Relaxed structures: In2AlP2As

In In2AlP2As, one In atom in 16 (site 1 of 4) was replaced by Zn, Ru or Cd. All runs used one cell of 48 atoms, in which the atoms and the lattice relaxed.

In2AlP2As (P3m1), relaxed in r2SCAN+D3(BJ):
{"group": "P3m1", "cell": {"a": 4.098, "c": 20.158}, "sites": [["Al", "1a", 0, 0, 0.0078], ["Al", "1b", "1/3", "2/3", 0.3285], ["As", "1a", 0, 0, 0.8872], ["As", "1c", "2/3", "1/3", 0.5383], ["In", "1a", 0, 0, 0.4884], ["In", "1b", "1/3", "2/3", 0.8374], ["In", "1c", "2/3", "1/3", 0.1678], ["In", "1c", "2/3", "1/3", 0.668], ["P", "1a", 0, 0, 0.3618], ["P", "1b", "1/3", "2/3", 0.212], ["P", "1b", "1/3", "2/3", 0.7118], ["P", "1c", "2/3", "1/3", 0.041]]}

In2AlP2As (P3m1), relaxed in HISS:
{"group": "P3m1", "cell": {"a": 4.092, "c": 20.127}, "sites": [["Al", "1a", 0, 0, 0.0074], ["Al", "1c", "2/3", "1/3", 0.3286], ["As", "1a", 0, 0, 0.8863], ["As", "1b", "1/3", "2/3", 0.5384], ["In", "1a", 0, 0, 0.489], ["In", "1b", "1/3", "2/3", 0.168], ["In", "1b", "1/3", "2/3", 0.6681], ["In", "1c", "2/3", "1/3", 0.8372], ["P", "1a", 0, 0, 0.3625], ["P", "1b", "1/3", "2/3", 0.0413], ["P", "1c", "2/3", "1/3", 0.2117], ["P", "1c", "2/3", "1/3", 0.7116]]}

Zn substituting for In (site 1 of 4) in In2AlP2As (P3m1), 1 in 16, spin-polarized, relaxed in r2SCAN:
{"group": "P3m1", "cell": {"a": 8.185, "c": 20.256}, "sites": [["Al", "1a", 0, 0, 0.3278], ["Al", "1b", "1/3", "2/3", 0.0073], ["Al", "3d", 0.3323, 0.1662, 0.0053], ["Al", "3d", 0.5001, 0.0001, 0.3278], ["As", "1b", "1/3", "2/3", 0.8866], ["As", "1c", "2/3", "1/3", 0.5392], ["As", "3d", 0.1665, 0.333, 0.5403], ["As", "3d", 0.3133, 0.1566, 0.8848], ["In", "1b", "1/3", "2/3", 0.4886], ["In", "1c", "2/3", "1/3", 0.1656], ["In", "1c", "2/3", "1/3", 0.6693], ["In", "3d", 0.164, 0.328, 0.6709], ["In", "3d", 0.1667, 0.3333, 0.1668], ["In", "3d", 0.3325, 0.1663, 0.488], ["In", "3d", 0.5031, 0.0063, 0.8389], ["P", "1a", 0, 0, 0.2117], ["P", "1a", 0, 0, 0.7188], ["P", "1b", "1/3", "2/3", 0.3621], ["P", "1c", "2/3", "1/3", 0.0388], ["P", "3d", 0.0003, 0.5002, 0.713], ["P", "3d", 0.1666, 0.3332, 0.0406], ["P", "3d", 0.3332, 0.1666, 0.3619], ["P", "3d", 0.5003, 0.0006, 0.2115], ["Zn", "1a", 0, 0, 0.8348]]}

Zn substituting for In (site 1 of 4) in In2AlP2As (P3m1), 1 in 16, spin-polarized, relaxed in PBEsol:
{"group": "P3m1", "cell": {"a": 8.157, "c": 20.171}, "sites": [["Al", "1a", 0, 0, 0.3279], ["Al", "1b", "1/3", "2/3", 0.0075], ["Al", "3d", 0.3323, 0.1662, 0.0055], ["Al", "3d", 0.5001, 0.0002, 0.3278], ["As", "1b", "1/3", "2/3", 0.8864], ["As", "1c", "2/3", "1/3", 0.5394], ["As", "3d", 0.1665, 0.3331, 0.5405], ["As", "3d", 0.3115, 0.1558, 0.8846], ["In", "1b", "1/3", "2/3", 0.4882], ["In", "1c", "2/3", "1/3", 0.1654], ["In", "1c", "2/3", "1/3", 0.6697], ["In", "3d", 0.1641, 0.3282, 0.6712], ["In", "3d", 0.1667, 0.3334, 0.1667], ["In", "3d", 0.3325, 0.1663, 0.4878], ["In", "3d", 0.5036, 0.0072, 0.8393], ["P", "1a", 0, 0, 0.2115], ["P", "1a", 0, 0, 0.7188], ["P", "1b", "1/3", "2/3", 0.3618], ["P", "1c", "2/3", "1/3", 0.0387], ["P", "3d", 0.0003, 0.5001, 0.7133], ["P", "3d", 0.1666, 0.3332, 0.0406], ["P", "3d", 0.3332, 0.1666, 0.3617], ["P", "3d", 0.5004, 0.0007, 0.2113], ["Zn", "1a", 0, 0, 0.8343]]}

Zn substituting for In (site 1 of 4) in In2AlP2As (P3m1), 1 in 16, spin-polarized, relaxed in r2SCAN+D3(BJ):
{"group": "P3m1", "cell": {"a": 8.146, "c": 20.169}, "sites": [["Al", "1a", 0, 0, 0.3279], ["Al", "1b", "1/3", "2/3", 0.0074], ["Al", "3d", 0.3323, 0.1661, 0.0054], ["Al", "3d", 0.5001, 0.0002, 0.3279], ["As", "1b", "1/3", "2/3", 0.8867], ["As", "1c", "2/3", "1/3", 0.5392], ["As", "3d", 0.1665, 0.333, 0.5404], ["As", "3d", 0.3129, 0.1564, 0.8849], ["In", "1b", "1/3", "2/3", 0.4885], ["In", "1c", "2/3", "1/3", 0.1655], ["In", "1c", "2/3", "1/3", 0.6692], ["In", "3d", 0.164, 0.3279, 0.6708], ["In", "3d", 0.1667, 0.3334, 0.1668], ["In", "3d", 0.3325, 0.1663, 0.4879], ["In", "3d", 0.5032, 0.0064, 0.8389], ["P", "1a", 0, 0, 0.2118], ["P", "1a", 0, 0, 0.7189], ["P", "1b", "1/3", "2/3", 0.362], ["P", "1c", "2/3", "1/3", 0.0387], ["P", "3d", 0.0003, 0.5002, 0.7131], ["P", "3d", 0.1666, 0.3332, 0.0405], ["P", "3d", 0.3332, 0.1666, 0.3618], ["P", "3d", 0.5003, 0.0007, 0.2116], ["Zn", "1a", 0, 0, 0.8347]]}

Ru substituting for In (site 1 of 4) in In2AlP2As (P3m1), 1 in 16, spin-polarized, relaxed in r2SCAN:
{"group": "P3m1", "cell": {"a": 8.205, "c": 20.138}, "sites": [["Al", "1a", 0, 0, 0.3284], ["Al", "1b", "1/3", "2/3", 0.0066], ["Al", "3d", 0.329, 0.1645, 0.0052], ["Al", "3d", 0.5, 0.0001, 0.3285], ["As", "1b", "1/3", "2/3", 0.8863], ["As", "1c", "2/3", "1/3", 0.5381], ["As", "3d", 0.1653, 0.3307, 0.5407], ["As", "3d", 0.31, 0.155, 0.8825], ["In", "1b", "1/3", "2/3", 0.4917], ["In", "1c", "2/3", "1/3", 0.1647], ["In", "1c", "2/3", "1/3", 0.6682], ["In", "3d", 0.1631, 0.3261, 0.6717], ["In", "3d", 0.1666, 0.3332, 0.1672], ["In", "3d", 0.3325, 0.1662, 0.489], ["In", "3d", 0.5007, 0.0014, 0.8371], ["P", "1a", 0, 0, 0.2115], ["P", "1a", 0, 0, 0.7267], ["P", "1b", "1/3", "2/3", 0.363], ["P", "1c", "2/3", "1/3", 0.0357], ["P", "3d", 0.1667, 0.3334, 0.04], ["P", "3d", 0.3331, 0.1665, 0.3619], ["P", "3d", 0.5001, 0.0001, 0.7118], ["P", "3d", 0.5005, 0.001, 0.211], ["Ru", "1a", 0, 0, 0.8396]]}

Ru substituting for In (site 1 of 4) in In2AlP2As (P3m1), 1 in 16, spin-polarized, relaxed in PBEsol (doubtful):
{"group": "P3m1", "cell": {"a": 8.177, "c": 20.051}, "sites": [["Al", "1a", 0, 0, 0.3287], ["Al", "1b", "1/3", "2/3", 0.0068], ["Al", "3d", 0.329, 0.1645, 0.0057], ["Al", "3d", 0.5001, 0.0002, 0.3286], ["As", "1b", "1/3", "2/3", 0.8861], ["As", "1c", "2/3", "1/3", 0.5383], ["As", "3d", 0.1654, 0.3309, 0.5405], ["As", "3d", 0.306, 0.153, 0.8826], ["In", "1b", "1/3", "2/3", 0.4913], ["In", "1c", "2/3", "1/3", 0.1644], ["In", "1c", "2/3", "1/3", 0.6686], ["In", "3d", 0.1631, 0.3263, 0.6717], ["In", "3d", 0.1665, 0.3331, 0.1672], ["In", "3d", 0.3327, 0.1663, 0.4888], ["In", "3d", 0.5013, 0.0026, 0.8376], ["P", "1a", 0, 0, 0.2114], ["P", "1a", 0, 0, 0.7262], ["P", "1b", "1/3", "2/3", 0.3627], ["P", "1c", "2/3", "1/3", 0.0354], ["P", "3d", 0.1668, 0.3336, 0.0401], ["P", "3d", 0.3331, 0.1666, 0.3617], ["P", "3d", 0.5, 0.0001, 0.712], ["P", "3d", 0.5006, 0.0012, 0.2107], ["Ru", "1a", 0, 0, 0.8385]]}

Ru substituting for In (site 1 of 4) in In2AlP2As (P3m1), 1 in 16, spin-polarized, relaxed in r2SCAN+D3(BJ):
{"group": "P3m1", "cell": {"a": 8.166, "c": 20.052}, "sites": [["Al", "1a", 0, 0, 0.3285], ["Al", "1b", "1/3", "2/3", 0.0067], ["Al", "3d", 0.3292, 0.1646, 0.0054], ["Al", "3d", 0.5, 0.0001, 0.3285], ["As", "1b", "1/3", "2/3", 0.8864], ["As", "1c", "2/3", "1/3", 0.5382], ["As", "3d", 0.1653, 0.3307, 0.5407], ["As", "3d", 0.3103, 0.1552, 0.8828], ["In", "1b", "1/3", "2/3", 0.4915], ["In", "1c", "2/3", "1/3", 0.1646], ["In", "1c", "2/3", "1/3", 0.6682], ["In", "3d", 0.163, 0.3259, 0.6716], ["In", "3d", 0.1666, 0.3332, 0.1671], ["In", "3d", 0.3325, 0.1662, 0.4888], ["In", "3d", 0.5007, 0.0015, 0.8371], ["P", "1a", 0, 0, 0.2115], ["P", "1a", 0, 0, 0.7266], ["P", "1b", "1/3", "2/3", 0.3629], ["P", "1c", "2/3", "1/3", 0.0357], ["P", "3d", 0, 0.5, 0.7118], ["P", "3d", 0.1667, 0.3334, 0.0399], ["P", "3d", 0.3331, 0.1665, 0.3617], ["P", "3d", 0.5005, 0.0011, 0.2111], ["Ru", "1a", 0, 0, 0.8396]]}

Ru substituting for In (site 1 of 4) in In2AlP2As (P3m1), 1 in 16, spin-polarized, relaxed in HISS:
{"group": "P3m1", "cell": {"a": 8.15, "c": 20.058}, "sites": [["Al", "1a", 0, 0, 0.3286], ["Al", "1b", "1/3", "2/3", 0.0068], ["Al", "3d", 0, 0.5, 0.3286], ["Al", "3d", 0.3301, 0.1651, 0.0055], ["As", "1b", "1/3", "2/3", 0.8861], ["As", "1c", "2/3", "1/3", 0.5383], ["As", "3d", 0.1657, 0.3313, 0.5403], ["As", "3d", 0.3124, 0.1562, 0.8828], ["In", "1b", "1/3", "2/3", 0.4913], ["In", "1c", "2/3", "1/3", 0.1657], ["In", "1c", "2/3", "1/3", 0.6681], ["In", "3d", 0.1639, 0.3279, 0.6708], ["In", "3d", 0.1666, 0.3332, 0.1674], ["In", "3d", 0.3327, 0.1663, 0.4893], ["In", "3d", 0.5003, 0.0005, 0.8367], ["P", "1a", 0, 0, 0.2115], ["P", "1a", 0, 0, 0.7229], ["P", "1b", "1/3", "2/3", 0.3635], ["P", "1c", "2/3", "1/3", 0.0376], ["P", "3d", 0.1666, 0.3333, 0.0406], ["P", "3d", 0.3332, 0.1666, 0.3626], ["P", "3d", 0.5001, 0.0001, 0.7116], ["P", "3d", 0.5004, 0.0007, 0.2111], ["Ru", "1a", 0, 0, 0.8381]]}

Cd substituting for In (site 1 of 4) in In2AlP2As (P3m1), 1 in 16, spin-polarized, relaxed in r2SCAN:
{"group": "P3m1", "cell": {"a": 8.206, "c": 20.343}, "sites": [["Al", "1a", 0, 0, 0.3283], ["Al", "1b", "1/3", "2/3", 0.0081], ["Al", "3d", 0.3344, 0.1672, 0.008], ["Al", "3d", 0.5001, 0.0003, 0.3281], ["As", "1b", "1/3", "2/3", 0.8873], ["As", "1c", "2/3", "1/3", 0.5392], ["As", "3d", 0.1676, 0.3351, 0.5381], ["As", "3d", 0.3279, 0.1639, 0.8881], ["Cd", "1a", 0, 0, 0.8316], ["In", "1b", "1/3", "2/3", 0.4864], ["In", "1c", "2/3", "1/3", 0.1681], ["In", "1c", "2/3", "1/3", 0.6689], ["In", "3d", 0.1665, 0.3329, 0.6675], ["In", "3d", 0.1667, 0.3334, 0.1678], ["In", "3d", 0.3334, 0.1667, 0.4881], ["In", "3d", 0.5016, 0.0033, 0.8382], ["P", "1a", 0, 0, 0.2123], ["P", "1a", 0, 0, 0.7089], ["P", "1b", "1/3", "2/3", 0.361], ["P", "1c", "2/3", "1/3", 0.0424], ["P", "3d", 0.0007, 0.5003, 0.7127], ["P", "3d", 0.1667, 0.3334, 0.0416], ["P", "3d", 0.3335, 0.1667, 0.3621], ["P", "3d", 0.5, 0, 0.2123]]}

Cd substituting for In (site 1 of 4) in In2AlP2As (P3m1), 1 in 16, spin-polarized, relaxed in PBEsol:
{"group": "P3m1", "cell": {"a": 8.178, "c": 20.252}, "sites": [["Al", "1a", 0, 0, 0.3284], ["Al", "1b", "1/3", "2/3", 0.0083], ["Al", "3d", 0.3343, 0.1672, 0.0082], ["Al", "3d", 0.5002, 0.0004, 0.3282], ["As", "1b", "1/3", "2/3", 0.8871], ["As", "1c", "2/3", "1/3", 0.5393], ["As", "3d", 0.1677, 0.3354, 0.5382], ["As", "3d", 0.3255, 0.1628, 0.8878], ["Cd", "1a", 0, 0, 0.8311], ["In", "1b", "1/3", "2/3", 0.486], ["In", "1c", "2/3", "1/3", 0.1679], ["In", "1c", "2/3", "1/3", 0.6692], ["In", "3d", 0.1666, 0.3332, 0.6679], ["In", "3d", 0.1667, 0.3334, 0.1677], ["In", "3d", 0.3333, 0.1666, 0.4879], ["In", "3d", 0.5021, 0.0043, 0.8385], ["P", "1a", 0, 0, 0.2121], ["P", "1a", 0, 0, 0.709], ["P", "1b", "1/3", "2/3", 0.3606], ["P", "1c", "2/3", "1/3", 0.0422], ["P", "3d", 0.0006, 0.5003, 0.7129], ["P", "3d", 0.1667, 0.3334, 0.0417], ["P", "3d", 0.3334, 0.1667, 0.3619], ["P", "3d", 0.5001, 0.0001, 0.212]]}

Cd substituting for In (site 1 of 4) in In2AlP2As (P3m1), 1 in 16, spin-polarized, relaxed in r2SCAN+D3(BJ):
{"group": "P3m1", "cell": {"a": 8.167, "c": 20.256}, "sites": [["Al", "1a", 0, 0, 0.3284], ["Al", "1b", "1/3", "2/3", 0.0082], ["Al", "3d", 0.3343, 0.1672, 0.0081], ["Al", "3d", 0.5002, 0.0003, 0.3282], ["As", "1b", "1/3", "2/3", 0.8875], ["As", "1c", "2/3", "1/3", 0.5393], ["As", "3d", 0.1676, 0.3352, 0.5381], ["As", "3d", 0.3275, 0.1638, 0.8882], ["Cd", "1a", 0, 0, 0.8313], ["In", "1b", "1/3", "2/3", 0.4862], ["In", "1c", "2/3", "1/3", 0.168], ["In", "1c", "2/3", "1/3", 0.6688], ["In", "3d", 0.1666, 0.3331, 0.6674], ["In", "3d", 0.1667, 0.3334, 0.1677], ["In", "3d", 0.3334, 0.1667, 0.488], ["In", "3d", 0.5017, 0.0033, 0.8382], ["P", "1a", 0, 0, 0.2124], ["P", "1a", 0, 0, 0.7088], ["P", "1b", "1/3", "2/3", 0.3608], ["P", "1c", "2/3", "1/3", 0.0423], ["P", "3d", 0.0007, 0.5003, 0.7127], ["P", "3d", 0.1667, 0.3334, 0.0416], ["P", "3d", 0.3335, 0.1667, 0.362], ["P", "3d", 0.5, 0, 0.2123]]}
